Trigonal BaZrPI from first principles

The starting structure is that of GdS (Fm-3m), with Gd replaced by equal parts of Ba and Zr and S replaced by equal parts of P and I in one ordered arrangement.

How was it computed?
We optimised the atoms and lattice with plane-wave PBEsol in GPAW, keeping the symmetry. For comparison we relaxed it with the machine-learned potential PET-OMat-S.

Computing times, on virtual CPUs of a shared server
Method | k-points | One run
PBEsol (GPAW) | 11×11×11 | 8.5 min on 2 CPUs
PET-OMat-S | n/a | under 1 s on 1 CPU
One run is the wall time to compute the 4-atom cell from scratch, at fixed geometry with those k-points, plus any analysis of its bands, orbitals and charges, which differs between methods.

The density of states is a broadened average over interpolated bands, and can be 20% or more from the value at the Fermi level itself. The orbitals' densities at the program's own Fermi level add up to more than the PBEsol density of states. Two such values in three are over 10% too low, and some by half. The formation energy's elemental references include the I2 molecule and orthorhombic P. The Fermi velocity is from interpolated bands, which at times puts it 10 to 20% too low.

Where are the atoms?
{"space_group": "R3m (No. 160, hexagonal axes)", "abc_angstrom": [4.064, 4.064, 23.57], "angles": [90, 90, 120], "sites": [["P", "3a", 0, 0, 0.2672], ["Zr", "3a", 0, 0, 0.98], ["I", "3a", 0, 0, 0.7339], ["Ba", "3a", 0, 0, 0.5189]]}

What does the calculation predict?
Property | Method and value
Formation energy (eV/atom) | PBEsol gives −1.178, PET-OMat-S gives −1.081
Volume per atom (Å³) | PBEsol gives 28.09, PET-OMat-S gives 29.64
Bulk modulus (GPa) | PET-OMat-S gives 41
Density of states at E_F (states/eV per atom) | PBEsol gives 0.38
Mean Fermi velocity (10⁵ m/s) | PBEsol gives 2.2

It has no band gap in PBEsol, and the states at the Fermi level are mainly Zr d.

What is known of its stability?
At 0 K, PET-OMat-S finds no imaginary vibration in a supercell of 16 atoms.